Relaxed structures: Ba3Rh2O7

One point defect at a time was put into Ba3Rh2O7: O vacancy (site 2 of 3); Rh vacancy; Ba vacancy (12-fold site). The perfect cell has 24 atoms. Its lattice was held, and the atoms relaxed.

Ba3Rh2O7 (I4/mmm), spin-polarized, relaxed in r2SCAN:
{"group": "I4/mmm", "cell": {"a": 4.011, "c": 21.378}, "sites": [["Ba", "2a", 0, 0, 0], ["Ba", "4e", 0, 0, 0.1835], ["O", "2b", 0, 0, 0.5], ["O", "4e", 0, 0, 0.3099], ["O", "8g", 0, 0.5, 0.0959], ["Rh", "4e", 0, 0, 0.4037]]}

Ba3Rh2O7 (I4/mmm), spin-polarized, relaxed in PBEsol (doubtful):
{"group": "I4/mmm", "cell": {"a": 3.981, "c": 21.077}, "sites": [["Ba", "2a", 0, 0, 0], ["Ba", "4e", 0, 0, 0.1834], ["O", "2b", 0, 0, 0.5], ["O", "4e", 0, 0, 0.3091], ["O", "8g", 0, 0.5, 0.0958], ["Rh", "4e", 0, 0, 0.4035]]}

A neutral O vacancy (site 2 of 3) in Ba3Rh2O7 (I4/mmm), 24-atom cell, spin-polarized, relaxed in r2SCAN:
23
Lattice="-4.0107 4.0107 0 -4.0107 -4.0107 0 2.0054 2.0054 10.689" pbc="T T T"
Ba -4.011 0 0.02
Ba 0 0 0.006
O -2.005 -2.005 0.182
O -4.01 -2.026 2.096
Rh -2.005 -2.005 2.098
O -6.036 0 2.096
O -1.985 0 2.096
O -4.011 2.026 2.096
Rh -2.005 2.005 2.079
Ba -4.011 0 3.929
Ba 0 0 3.85
O -2.005 2.005 4.129
O -2.005 -2.005 4.201
O -4.011 0 6.566
Ba -2.005 -2.005 6.78
Ba -2.005 2.005 6.769
Rh 0 0 8.52
Rh -4.011 0 8.572
O -1.98 0.008 8.552
O -4.003 2.031 8.552
O -0.008 1.98 8.552
O -2.031 4.003 8.552
O -4.011 0 10.677

A neutral O vacancy (site 2 of 3) in Ba3Rh2O7 (I4/mmm), 24-atom cell, spin-polarized, relaxed in PBEsol (doubtful):
23
Lattice="-3.9806 3.9806 0 -3.9806 -3.9806 0 1.9903 1.9903 10.5384" pbc="T T T"
Ba -3.981 0 0.017
Ba 0 0 0.01
O -1.99 -1.99 0.142
Rh -1.99 1.99 2.044
O -3.982 -2.021 2.065
Rh -1.99 -1.99 2.069
O -6.002 -0.001 2.065
O -1.959 0.001 2.065
O -3.98 2.021 2.065
Ba 0 0 3.802
Ba -3.981 0 3.872
O -1.99 1.99 4.068
O -1.99 -1.99 4.152
O -3.981 0 6.462
Ba -1.99 -1.99 6.691
Ba -1.99 1.99 6.676
O -1.977 0.011 8.436
Rh 0 0 8.415
O -3.97 2.004 8.436
O -0.011 1.977 8.436
O -2.004 3.97 8.436
Rh -3.981 0 8.452
O -3.981 0 10.528

A neutral Rh vacancy in Ba3Rh2O7 (I4/mmm), 24-atom cell, spin-polarized, relaxed in r2SCAN:
23
Lattice="-4.0107 4.0107 0 -4.0107 -4.0107 0 2.0054 2.0054 10.689" pbc="T T T"
O -2.005 2.005 0.012
O -2.005 -2.005 0.224
Rh -2.005 2.005 2.048
O -4.021 -2.003 2.078
Rh -2.005 -2.005 2.058
O -6.013 -0.011 2.078
O -2.008 0.011 2.078
O -4 2.003 2.078
Ba 0 0 3.874
Ba -4.011 0 3.964
O -2.005 2.005 4.043
O -2.005 -2.005 4.054
O 0 0 6.288
O -4.011 0 6.645
Ba -2.005 -2.005 6.88
Ba -2.005 2.005 6.874
Rh -4.011 0 8.626
O -2.122 0.001 8.651
O -4.009 1.889 8.651
O -0.001 2.122 8.651
O -1.889 4.009 8.651
Ba -2.005 -2.005 10.565
Ba -2.005 2.005 10.573

A neutral Rh vacancy in Ba3Rh2O7 (I4/mmm), 24-atom cell, spin-polarized, relaxed in PBEsol (doubtful):
23
Lattice="-3.9806 3.9806 0 -3.9806 -3.9806 0 1.9903 1.9903 10.5384" pbc="T T T"
O -1.99 1.99 0.027
O -1.99 -1.99 0.183
O -3.984 -1.978 2.041
Rh -1.99 -1.99 2.026
O -5.958 -0.004 2.041
O -2.003 0.004 2.041
O -3.977 1.978 2.041
Rh -1.99 1.99 2.02
Ba 0 0 3.832
Ba -3.981 0 3.906
O -1.99 -1.99 4.007
O -1.99 1.99 3.975
O 0 0 6.149
O -3.981 0 6.553
Ba -1.99 -1.99 6.767
Ba -1.99 1.99 6.764
Rh -3.981 0 8.517
O -2.098 0.001 8.551
O -3.979 1.882 8.551
O -0.001 2.098 8.551
O -1.882 3.979 8.551
Ba -1.99 -1.99 10.427
Ba -1.99 1.99 10.432

A neutral Ba vacancy (12-fold site) in Ba3Rh2O7 (I4/mmm), 24-atom cell, spin-polarized, relaxed in r2SCAN:
{"group": "Cmmm", "cell": {"a": 5.672, "b": 21.378, "c": 5.672}, "sites": [["Ba", "2c", 0, 0.5, 0.5], ["Ba", "4i", 0, 0.177, 0], ["Ba", "4j", 0, 0.3165, 0.5], ["O", "2b", 0, 0.5, 0], ["O", "2d", 0, 0, 0.5], ["O", "4i", 0, 0.3156, 0], ["O", "4j", 0, 0.1842, 0.5], ["O", "16r", 0.2418, 0.4032, 0.2582], ["Rh", "4i", 0, 0.409, 0], ["Rh", "4j", 0, 0.0908, 0.5]]}

A neutral Ba vacancy (12-fold site) in Ba3Rh2O7 (I4/mmm), 24-atom cell, spin-polarized, relaxed in PBEsol (doubtful):
{"group": "Cmmm", "cell": {"a": 5.629, "b": 21.077, "c": 5.629}, "sites": [["Ba", "2c", 0, 0.5, 0.5], ["Ba", "4i", 0, 0.1781, 0], ["Ba", "4j", 0, 0.3153, 0.5], ["O", "2b", 0, 0.5, 0], ["O", "2d", 0, 0, 0.5], ["O", "4i", 0, 0.3141, 0], ["O", "4j", 0, 0.1854, 0.5], ["O", "16r", 0.2391, 0.4014, 0.2609], ["Rh", "4i", 0, 0.4086, 0], ["Rh", "4j", 0, 0.0912, 0.5]]}
